Relaxed structures: AsO2

Hydrostatic pressure was applied to AsO2. The atoms and the lattice relaxed at each pressure.

AsO2 (Pmna), relaxed in vdW-DF-C09 (SIESTA) (doubtful: it relaxed to a cell whose proportions differ from the given one's by over 8%):
{"group": "Pmna", "cell": {"a": 6.229, "b": 5.172, "c": 5.169}, "sites": [["As", "4h", 0, 0.2517, 0.0986], ["O", "4g", 0.25, 0.131, 0.25], ["O", "4h", 0, 0.4128, 0.7736]]}

AsO2 (Pmna), at 1.5 GPa, relaxed in r2SCAN+D3(BJ) (VASP):
{"group": "Pmna", "cell": {"a": 5.928, "b": 4.882, "c": 5.251}, "sites": [["As", "4h", 0, 0.2393, 0.09], ["O", "4g", 0.25, 0.1343, 0.25], ["O", "4h", 0, 0.4124, 0.7875]]}

AsO2 (Pmna), at 1.5 GPa, relaxed in rev-vdW-DF2 (VASP):
{"group": "Pmna", "cell": {"a": 6.119, "b": 5.058, "c": 5.177}, "sites": [["As", "4h", 0, 0.2469, 0.0952], ["O", "4g", 0.25, 0.1346, 0.25], ["O", "4h", 0, 0.4131, 0.7793]]}

AsO2 (Pmna), at 1.5 GPa, relaxed in vdW-DF-C09 (SIESTA) (doubtful: it relaxed to a cell whose proportions differ from the given one's by over 8%):
{"group": "Pmna", "cell": {"a": 6.202, "b": 5.116, "c": 5.078}, "sites": [["As", "4h", 0, 0.2484, 0.0962], ["O", "4g", 0.25, 0.1277, 0.25], ["O", "4h", 0, 0.4139, 0.769]]}

AsO2 (Pmna), at 3 GPa, relaxed in r2SCAN+D3(BJ) (VASP):
{"group": "Pmna", "cell": {"a": 5.939, "b": 4.867, "c": 5.154}, "sites": [["As", "4h", 0, 0.2386, 0.0896], ["O", "4g", 0.25, 0.1339, 0.25], ["O", "4h", 0, 0.413, 0.7829]]}

AsO2 (Pmna), at 3 GPa, relaxed in rev-vdW-DF2 (VASP):
{"group": "Pmna", "cell": {"a": 6.113, "b": 5.023, "c": 5.087}, "sites": [["As", "4h", 0, 0.2451, 0.0941], ["O", "4g", 0.25, 0.133, 0.25], ["O", "4h", 0, 0.4138, 0.7749]]}

AsO2 (Pmna), at 3 GPa, relaxed in vdW-DF-C09 (SIESTA):
{"group": "Pmna", "cell": {"a": 6.183, "b": 5.079, "c": 5.005}, "sites": [["As", "4h", 0, 0.2465, 0.0948], ["O", "4g", 0.25, 0.1258, 0.25], ["O", "4h", 0, 0.4145, 0.7652]]}

AsO2 (Pmna), at 4.5 GPa, relaxed in r2SCAN+D3(BJ) (VASP):
{"group": "Pmna", "cell": {"a": 5.947, "b": 4.853, "c": 5.072}, "sites": [["As", "4h", 0, 0.238, 0.0892], ["O", "4g", 0.25, 0.1336, 0.25], ["O", "4h", 0, 0.4135, 0.7788]]}

AsO2 (Pmna), at 4.5 GPa, relaxed in rev-vdW-DF2 (VASP):
{"group": "Pmna", "cell": {"a": 6.102, "b": 4.991, "c": 5.018}, "sites": [["As", "4h", 0, 0.2434, 0.0931], ["O", "4g", 0.25, 0.1316, 0.25], ["O", "4h", 0, 0.4143, 0.7713]]}

AsO2 (Pmna), at 4.5 GPa, relaxed in vdW-DF-C09 (SIESTA):
{"group": "Pmna", "cell": {"a": 6.175, "b": 5.048, "c": 4.938}, "sites": [["As", "4h", 0, 0.2452, 0.0942], ["O", "4g", 0.25, 0.1246, 0.25], ["O", "4h", 0, 0.4145, 0.7619]]}

AsO2 (Pmna), at 6 GPa, relaxed in r2SCAN+D3(BJ) (VASP):
{"group": "Pmna", "cell": {"a": 5.953, "b": 4.839, "c": 5.001}, "sites": [["As", "4h", 0, 0.2375, 0.089], ["O", "4g", 0.25, 0.1335, 0.25], ["O", "4h", 0, 0.4139, 0.7752]]}

AsO2 (Pmna), at 6 GPa, relaxed in rev-vdW-DF2 (VASP):
{"group": "Pmna", "cell": {"a": 6.086, "b": 4.961, "c": 4.963}, "sites": [["As", "4h", 0, 0.2418, 0.092], ["O", "4g", 0.25, 0.1304, 0.25], ["O", "4h", 0, 0.4147, 0.7685]]}

AsO2 (Pmna), at 6 GPa, relaxed in vdW-DF-C09 (SIESTA):
{"group": "Pmna", "cell": {"a": 6.165, "b": 5.021, "c": 4.884}, "sites": [["As", "4h", 0, 0.2441, 0.0938], ["O", "4g", 0.25, 0.1236, 0.25], ["O", "4h", 0, 0.4145, 0.7591]]}
